Relaxed structures: Ba2SnTe3

One point defect at a time was put into Ba2SnTe3: Sn vacancy; Te vacancy (next to 6 Ba); Li interstitial. The perfect cell has 24 atoms. Its lattice was held, and the atoms relaxed.

Ba2SnTe3 (P-3m1), relaxed in r2SCAN:
{"group": "P-3m1", "cell": {"a": 4.843, "c": 11.88}, "sites": [["Ba", "2d", "1/3", "2/3", 0.6765], ["Sn", "1a", 0, 0, 0], ["Te", "1b", 0, 0, 0.5], ["Te", "2d", "1/3", "2/3", 0.1467]]}

A neutral Sn vacancy in Ba2SnTe3 (P-3m1), 24-atom cell, spin-polarized, relaxed in r2SCAN:
{"group": "P-3m1", "cell": {"a": 9.687, "c": 11.88}, "sites": [["Ba", "2d", "1/3", "2/3", 0.6744], ["Ba", "6i", 0.1647, 0.3293, 0.3184], ["Sn", "3e", 0, 0.5, 0], ["Te", "1b", 0, 0, 0.5], ["Te", "2d", "1/3", "2/3", 0.142], ["Te", "3f", 0, 0.5, 0.5], ["Te", "6i", 0.1742, 0.3484, 0.8598]]}

A neutral Sn vacancy in Ba2SnTe3 (P-3m1), 24-atom cell, spin-polarized, relaxed in PBEsol:
{"group": "P-3m1", "cell": {"a": 9.516, "c": 11.719}, "sites": [["Ba", "2d", "1/3", "2/3", 0.6757], ["Ba", "6i", 0.1648, 0.3296, 0.3189], ["Sn", "3e", 0, 0.5, 0], ["Te", "1b", 0, 0, 0.5], ["Te", "2d", "1/3", "2/3", 0.1422], ["Te", "3f", 0, 0.5, 0.5], ["Te", "6i", 0.1727, 0.3454, 0.8603]]}

A neutral Te vacancy (next to 6 Ba) in Ba2SnTe3 (P-3m1), 24-atom cell, relaxed in r2SCAN:
{"group": "P-3m1", "cell": {"a": 9.687, "c": 11.88}, "sites": [["Ba", "2d", "1/3", "2/3", 0.6772], ["Ba", "6i", 0.166, 0.332, 0.3227], ["Sn", "1a", 0, 0, 0], ["Sn", "3e", 0, 0.5, 0], ["Te", "2d", "1/3", "2/3", 0.1501], ["Te", "3f", 0, 0.5, 0.5], ["Te", "6i", 0.1665, 0.3329, 0.8533]]}

A neutral Te vacancy (next to 6 Ba) in Ba2SnTe3 (P-3m1), 24-atom cell, relaxed in PBEsol:
{"group": "P-3m1", "cell": {"a": 9.516, "c": 11.719}, "sites": [["Ba", "2d", "1/3", "2/3", 0.6767], ["Ba", "6i", 0.1664, 0.3329, 0.3223], ["Sn", "1a", 0, 0, 0], ["Sn", "3e", 0, 0.5, 0], ["Te", "2d", "1/3", "2/3", 0.1503], ["Te", "3f", 0, 0.5, 0.5], ["Te", "6i", 0.1663, 0.3327, 0.8535]]}

A neutral Li interstitial in Ba2SnTe3 (P-3m1), 24-atom cell, relaxed in r2SCAN:
{"group": "P3m1", "cell": {"a": 9.687, "c": 11.88}, "sites": [["Ba", "1a", 0, 0, 0.3221], ["Ba", "1c", "2/3", "1/3", 0.6579], ["Ba", "3d", 0.0024, 0.5012, 0.3287], ["Ba", "3d", 0.1672, 0.3345, 0.6808], ["Li", "1c", "2/3", "1/3", 0.9381], ["Sn", "1b", "1/3", "2/3", 0.0055], ["Sn", "3d", 0.3111, 0.1556, 0.0084], ["Te", "1a", 0, 0, 0.8607], ["Te", "1b", "1/3", "2/3", 0.5063], ["Te", "1c", "2/3", "1/3", 0.1616], ["Te", "3d", 0.1695, 0.3391, 0.1455], ["Te", "3d", 0.3254, 0.1627, 0.4992], ["Te", "3d", 0.5075, 0.015, 0.8533]]}

A neutral Li interstitial in Ba2SnTe3 (P-3m1), 24-atom cell, relaxed in PBEsol:
{"group": "P3m1", "cell": {"a": 9.516, "c": 11.719}, "sites": [["Ba", "1a", 0, 0, 0.3229], ["Ba", "1c", "2/3", "1/3", 0.6576], ["Ba", "3d", 0.0026, 0.5013, 0.33], ["Ba", "3d", 0.1666, 0.3332, 0.6794], ["Li", "1c", "2/3", "1/3", 0.936], ["Sn", "1b", "1/3", "2/3", 0.003], ["Sn", "3d", 0.3137, 0.1568, 0.0088], ["Te", "1a", 0, 0, 0.86], ["Te", "1b", "1/3", "2/3", 0.5068], ["Te", "1c", "2/3", "1/3", 0.1605], ["Te", "3d", 0.1696, 0.3392, 0.1466], ["Te", "3d", 0.3254, 0.1627, 0.4992], ["Te", "3d", 0.5065, 0.013, 0.8537]]}
